Relaxed structures: MgSiAs2

In MgSiAs2, one Si atom in 16 was replaced by Ag or Pt. All runs used one cell of 64 atoms, in which the atoms and the lattice relaxed.

MgSiAs2 (I-42d), relaxed in vdW-DF2 (VASP):
{"group": "I-42d", "cell": {"a": 6.028, "c": 11.233}, "sites": [["As", "8d", 0.2203, 0.25, 0.625], ["Mg", "4a", 0, 0, 0], ["Si", "4b", 0, 0, 0.5]]}

MgSiAs2 (I-42d), relaxed in r2SCAN+D3(BJ) (our DFT code):
{"group": "I-42d", "cell": {"a": 5.892, "c": 10.609}, "sites": [["As", "8d", 0.2138, 0.25, 0.625], ["Mg", "4a", 0, 0, 0], ["Si", "4b", 0, 0, 0.5]]}

Ag substituting for Si in MgSiAs2 (I-42d), 1 in 16, spin-polarized, relaxed in HSE06 (our DFT code):
{"group": "I-4", "cell": {"a": 11.846, "c": 21.558}, "sites": [["Ag", "2a", 0, 0, 0], ["As", "8g", 0.1056, 0.8747, 0.5622], ["As", "8g", 0.1061, 0.375, 0.0623], ["As", "8g", 0.1065, 0.3756, 0.563], ["As", "8g", 0.1139, 0.8663, 0.0698], ["As", "8g", 0.1233, 0.1464, 0.1879], ["As", "8g", 0.1244, 0.1436, 0.6878], ["As", "8g", 0.1245, 0.6442, 0.6879], ["As", "8g", 0.1276, 0.6395, 0.1889], ["Mg", "2c", 0, 0.5, 0.25], ["Mg", "2d", 0, 0.5, 0.75], ["Mg", "4e", 0, 0, 0.2492], ["Mg", "8g", 0.001, 0.7515, 0.3758], ["Mg", "8g", 0.0031, 0.75, 0.8726], ["Mg", "8g", 0.2492, 0.2501, 0.5001], ["Si", "2b", 0, 0, 0.5], ["Si", "4f", 0, 0.5, 0.5002], ["Si", "8g", 0.0003, 0.2501, 0.625], ["Si", "8g", 0.0018, 0.7446, 0.1271], ["Si", "8g", 0.2498, 0.2502, 0.2499]]}

Ag substituting for Si in MgSiAs2 (I-42d), 1 in 16, spin-polarized, relaxed in PBEsol (our DFT code) (doubtful):
{"group": "I-4", "cell": {"a": 11.942, "c": 20.985}, "sites": [["Ag", "2c", 0, 0.5, 0.25], ["As", "8g", 0.1048, 0.3751, 0.8127], ["As", "8g", 0.1063, 0.8772, 0.8141], ["As", "8g", 0.1064, 0.8771, 0.3131], ["As", "8g", 0.1145, 0.3612, 0.3115], ["As", "8g", 0.1225, 0.6445, 0.4358], ["As", "8g", 0.1242, 0.6441, 0.9374], ["As", "8g", 0.1267, 0.1432, 0.9379], ["As", "8g", 0.1269, 0.1416, 0.4394], ["Mg", "2a", 0, 0, 0], ["Mg", "2b", 0, 0, 0.5], ["Mg", "4f", 0, 0.5, 0.0007], ["Mg", "8g", 0.0006, 0.7487, 0.6246], ["Mg", "8g", 0.0014, 0.7451, 0.1267], ["Mg", "8g", 0.2443, 0.7449, 0.753], ["Si", "2d", 0, 0.5, 0.75], ["Si", "4e", 0, 0, 0.2498], ["Si", "8g", 0.0006, 0.2485, 0.8755], ["Si", "8g", 0.0032, 0.2462, 0.3747], ["Si", "8g", 0.2491, 0.2508, 0.0014]]}

Ag substituting for Si in MgSiAs2 (I-42d), 1 in 16, spin-polarized, relaxed in r2SCAN (our DFT code):
{"group": "I-4", "cell": {"a": 11.838, "c": 21.547}, "sites": [["Ag", "2a", 0, 0, 0], ["As", "8g", 0.106, 0.8748, 0.5623], ["As", "8g", 0.1064, 0.3749, 0.0624], ["As", "8g", 0.107, 0.3756, 0.5629], ["As", "8g", 0.1134, 0.8665, 0.0689], ["As", "8g", 0.1235, 0.1457, 0.1877], ["As", "8g", 0.1244, 0.1433, 0.6879], ["As", "8g", 0.1246, 0.6438, 0.6879], ["As", "8g", 0.1275, 0.6393, 0.1889], ["Mg", "2c", 0, 0.5, 0.25], ["Mg", "2d", 0, 0.5, 0.75], ["Mg", "4e", 0, 0, 0.2492], ["Mg", "8g", 0.0011, 0.7513, 0.3757], ["Mg", "8g", 0.0023, 0.7504, 0.8732], ["Mg", "8g", 0.2494, 0.25, 0.5001], ["Si", "2b", 0, 0, 0.5], ["Si", "4f", 0, 0.5, 0.5001], ["Si", "8g", 0.0004, 0.2502, 0.625], ["Si", "8g", 0.0021, 0.7451, 0.1269], ["Si", "8g", 0.2496, 0.25, 0.2498]]}

Ag substituting for Si in MgSiAs2 (I-42d), 1 in 16, spin-polarized, relaxed in vdW-DF2 (VASP):
{"group": "I-4", "cell": {"a": 12.064, "c": 22.659}, "sites": [["Ag", "2a", 0, 0, 0], ["As", "8g", 0.1095, 0.8749, 0.5623], ["As", "8g", 0.1097, 0.3745, 0.0623], ["As", "8g", 0.1109, 0.3756, 0.5627], ["As", "8g", 0.1166, 0.8662, 0.0695], ["As", "8g", 0.1233, 0.1418, 0.1877], ["As", "8g", 0.1241, 0.6406, 0.688], ["As", "8g", 0.1248, 0.1397, 0.6878], ["As", "8g", 0.1275, 0.6354, 0.189], ["Mg", "2c", 0, 0.5, 0.25], ["Mg", "2d", 0, 0.5, 0.75], ["Mg", "4e", 0, 0, 0.2495], ["Mg", "8g", 0.0013, 0.751, 0.3758], ["Mg", "8g", 0.0016, 0.7502, 0.8732], ["Mg", "8g", 0.2494, 0.7502, 0.0005], ["Si", "2b", 0, 0, 0.5], ["Si", "4f", 0, 0.5, 0], ["Si", "8g", 0.0009, 0.2501, 0.6249], ["Si", "8g", 0.0029, 0.7453, 0.1271], ["Si", "8g", 0.249, 0.2498, 0.2498]]}

Ag substituting for Si in MgSiAs2 (I-42d), 1 in 16, spin-polarized, relaxed in r2SCAN+D3(BJ) (our DFT code):
{"group": "I-4", "cell": {"a": 11.786, "c": 21.388}, "sites": [["Ag", "2a", 0, 0, 0], ["As", "8g", 0.1063, 0.8747, 0.5622], ["As", "8g", 0.1066, 0.3749, 0.0623], ["As", "8g", 0.1073, 0.3756, 0.5629], ["As", "8g", 0.1135, 0.8669, 0.0691], ["As", "8g", 0.1236, 0.1455, 0.1877], ["As", "8g", 0.1244, 0.1429, 0.6879], ["As", "8g", 0.1246, 0.6435, 0.6878], ["As", "8g", 0.1276, 0.639, 0.1889], ["Mg", "2c", 0, 0.5, 0.25], ["Mg", "2d", 0, 0.5, 0.75], ["Mg", "4e", 0, 0, 0.249], ["Mg", "8g", 0.0011, 0.7514, 0.3757], ["Mg", "8g", 0.0025, 0.7503, 0.8731], ["Mg", "8g", 0.2496, 0.2502, 0.5], ["Si", "2b", 0, 0, 0.5], ["Si", "4f", 0, 0.5, 0.5001], ["Si", "8g", 0.0004, 0.2501, 0.625], ["Si", "8g", 0.002, 0.7451, 0.127], ["Si", "8g", 0.2497, 0.2501, 0.2499]]}

Pt substituting for Si in MgSiAs2 (I-42d), 1 in 16, spin-polarized, relaxed in HSE06 (our DFT code):
{"group": "I-4", "cell": {"a": 11.886, "c": 21.259}, "sites": [["As", "8g", 0.105, 0.8751, 0.5628], ["As", "8g", 0.1061, 0.3761, 0.5632], ["As", "8g", 0.1066, 0.3767, 0.0629], ["As", "8g", 0.1092, 0.867, 0.0607], ["As", "8g", 0.1237, 0.1442, 0.1866], ["As", "8g", 0.1245, 0.1444, 0.6875], ["As", "8g", 0.1262, 0.6427, 0.1885], ["As", "8g", 0.1264, 0.6431, 0.6874], ["Mg", "2c", 0, 0.5, 0.25], ["Mg", "2d", 0, 0.5, 0.75], ["Mg", "4e", 0, 0, 0.2496], ["Mg", "8g", 0.0004, 0.2468, 0.8765], ["Mg", "8g", 0.0005, 0.2489, 0.3746], ["Mg", "8g", 0.246, 0.7538, 0.4981], ["Pt", "2a", 0, 0, 0], ["Si", "2b", 0, 0, 0.5], ["Si", "4f", 0, 0.5, 0.5001], ["Si", "8g", 0.0003, 0.7489, 0.6253], ["Si", "8g", 0.0012, 0.7472, 0.1248], ["Si", "8g", 0.2493, 0.7503, 0.7506]]}

Pt substituting for Si in MgSiAs2 (I-42d), 1 in 16, spin-polarized, relaxed in PBEsol (our DFT code):
{"group": "I-4", "cell": {"a": 11.912, "c": 21.038}, "sites": [["As", "8g", 0.1049, 0.875, 0.5629], ["As", "8g", 0.1068, 0.3766, 0.563], ["As", "8g", 0.1069, 0.3765, 0.063], ["As", "8g", 0.1085, 0.8669, 0.0601], ["As", "8g", 0.1236, 0.1437, 0.1866], ["As", "8g", 0.1244, 0.1445, 0.6875], ["As", "8g", 0.1265, 0.6424, 0.1887], ["As", "8g", 0.1267, 0.6422, 0.6871], ["Mg", "2c", 0, 0.5, 0.25], ["Mg", "2d", 0, 0.5, 0.75], ["Mg", "4e", 0, 0, 0.2498], ["Mg", "8g", 0.0005, 0.2486, 0.3745], ["Mg", "8g", 0.0008, 0.2455, 0.8772], ["Mg", "8g", 0.2458, 0.7538, 0.4983], ["Pt", "2a", 0, 0, 0], ["Si", "2b", 0, 0, 0.5], ["Si", "4f", 0, 0.5, 0.0002], ["Si", "8g", 0, 0.7483, 0.6252], ["Si", "8g", 0.0015, 0.7473, 0.1249], ["Si", "8g", 0.2489, 0.7502, 0.7506]]}

Pt substituting for Si in MgSiAs2 (I-42d), 1 in 16, spin-polarized, relaxed in r2SCAN (our DFT code):
{"group": "I-4", "cell": {"a": 11.873, "c": 21.285}, "sites": [["As", "8g", 0.1054, 0.8751, 0.5628], ["As", "8g", 0.1066, 0.376, 0.563], ["As", "8g", 0.1069, 0.3765, 0.0628], ["As", "8g", 0.1093, 0.8674, 0.0612], ["As", "8g", 0.1237, 0.144, 0.1866], ["As", "8g", 0.1244, 0.144, 0.6876], ["As", "8g", 0.1262, 0.6428, 0.6874], ["As", "8g", 0.1263, 0.6422, 0.1885], ["Mg", "2c", 0, 0.5, 0.25], ["Mg", "2d", 0, 0.5, 0.75], ["Mg", "4e", 0, 0, 0.2495], ["Mg", "8g", 0.0003, 0.247, 0.8764], ["Mg", "8g", 0.0004, 0.2489, 0.3747], ["Mg", "8g", 0.2465, 0.7533, 0.4985], ["Pt", "2a", 0, 0, 0], ["Si", "2b", 0, 0, 0.5], ["Si", "4f", 0, 0.5, 0.5], ["Si", "8g", 0.0002, 0.749, 0.6252], ["Si", "8g", 0.0013, 0.7471, 0.125], ["Si", "8g", 0.2493, 0.7503, 0.7506]]}

Pt substituting for Si in MgSiAs2 (I-42d), 1 in 16, spin-polarized, relaxed in vdW-DF2 (VASP):
{"group": "I-4", "cell": {"a": 12.079, "c": 22.484}, "sites": [["As", "8g", 0.1093, 0.3751, 0.8126], ["As", "8g", 0.1101, 0.8756, 0.3126], ["As", "8g", 0.1104, 0.8755, 0.8126], ["As", "8g", 0.1124, 0.3693, 0.3134], ["As", "8g", 0.1238, 0.6408, 0.4371], ["As", "8g", 0.1246, 0.6402, 0.9377], ["As", "8g", 0.1256, 0.1396, 0.9374], ["As", "8g", 0.1265, 0.1379, 0.4385], ["Mg", "2a", 0, 0, 0], ["Mg", "2b", 0, 0, 0.5], ["Mg", "4f", 0, 0.5, 0.0005], ["Mg", "8g", 0.0003, 0.2509, 0.625], ["Mg", "8g", 0.0007, 0.2517, 0.1253], ["Mg", "8g", 0.2481, 0.2515, 0.7496], ["Pt", "2c", 0, 0.5, 0.25], ["Si", "2d", 0, 0.5, 0.75], ["Si", "4e", 0, 0, 0.2501], ["Si", "8g", 0.0003, 0.7505, 0.875], ["Si", "8g", 0.0017, 0.2471, 0.3755], ["Si", "8g", 0.2496, 0.7496, 0.4997]]}

Pt substituting for Si in MgSiAs2 (I-42d), 1 in 16, spin-polarized, relaxed in r2SCAN+D3(BJ) (our DFT code):
{"group": "I-4", "cell": {"a": 11.828, "c": 21.106}, "sites": [["As", "8g", 0.1057, 0.8751, 0.5628], ["As", "8g", 0.1068, 0.3762, 0.5631], ["As", "8g", 0.1071, 0.3766, 0.0629], ["As", "8g", 0.1099, 0.867, 0.0611], ["As", "8g", 0.1237, 0.1436, 0.1866], ["As", "8g", 0.1244, 0.1438, 0.6875], ["As", "8g", 0.1263, 0.6424, 0.6874], ["As", "8g", 0.1264, 0.642, 0.1886], ["Mg", "2c", 0, 0.5, 0.25], ["Mg", "2d", 0, 0.5, 0.75], ["Mg", "4e", 0, 0, 0.2496], ["Mg", "8g", 0.0005, 0.2489, 0.3746], ["Mg", "8g", 0.0005, 0.2469, 0.8765], ["Mg", "8g", 0.2462, 0.7536, 0.4981], ["Pt", "2a", 0, 0, 0], ["Si", "2b", 0, 0, 0.5], ["Si", "4f", 0, 0.5, 0], ["Si", "8g", 0.0003, 0.7489, 0.6253], ["Si", "8g", 0.0014, 0.7471, 0.125], ["Si", "8g", 0.2493, 0.7503, 0.7507]]}
